Tetragonal Sr2Cd3ZnGa4 from first principles

This crystal was modelled from Sr2Au3ZnGa4 (P-4m2) by replacing Au by Cd.

PBEsol: plane-wave DFT (our DFT code), gave the structure
HSE06: hybrid DFT (our DFT code), relaxed for itself
PET-OMat-S: machine-learned potential, relaxed for itself
r2SCAN: meta-GGA DFT (our DFT code), relaxed for itself

Computing times, on virtual CPUs of a shared AMD EPYC server
Method | k-points | One run
PBEsol (our DFT code) | 8×8×3 | 55 s on 1 CPU
MVS (VASP) | 8×8×3 | not given
r2SCAN (our DFT code) | 8×8×3 | 61 s on 1 CPU
HSE06 (our DFT code) | 8×8×3 | 87 s on 8 CPUs
PET-OMat-S | n/a | under 1 s on 1 CPU
One run is the wall time to compute the 10-atom cell from scratch, at fixed geometry with those k-points, plus any analysis of its bands, orbitals and charges, which differs between methods.

PBEsol: This metal's shear constants change too much with the k-mesh or smearing to give. HSE06 tends to make a metal's bands too wide and its moments too large, so a GGA is often nearer to measurement. The density of states is a broadened average over interpolated bands, and can be 20% or more from the value at the Fermi level itself.

The crystal is tetragonal (P-4m2). Its primitive cell in POSCAR format:
Sr2Cd3ZnGa4
1.0
4.408 0 0
0 4.408 0
0 0 11.468
Zn Ga Sr Cd
1 4 2 3
Direct
0.5 0.5 0
0.5 0.5 0.5
0 0 0.5
0 0.5 0.8699
0.5 0 0.1301
0 0.5 0.2422
0.5 0 0.7578
0 0 0
0 0.5 0.6405
0.5 0 0.3595

Property | PBEsol | HSE06 | PET-OMat-S | r2SCAN
Formation energy (eV/atom) | −0.316 | −0.306 | −0.292 | −0.340
Volume per atom (Å³) | 22.28 | 23.44 | 24.00 | 22.91
Bulk modulus (GPa) | 52 | n/a | n/a | n/a
Density of states at E_F (states/eV per atom) | 0.34 | 0.31 | n/a | 0.33
Highest phonon at Γ (cm⁻¹) | 191 | n/a | 180 | 186

It has no band gap in PBEsol. It has none in HSE06 either. With 10×10×4 k-points in place of 8×8×3, PBEsol gives a density of states at E_F of 0.38 states/eV per atom.

At 0 K, PBEsol finds no imaginary vibration at the zone centre, though PET-OMat-S finds it unstable against strain.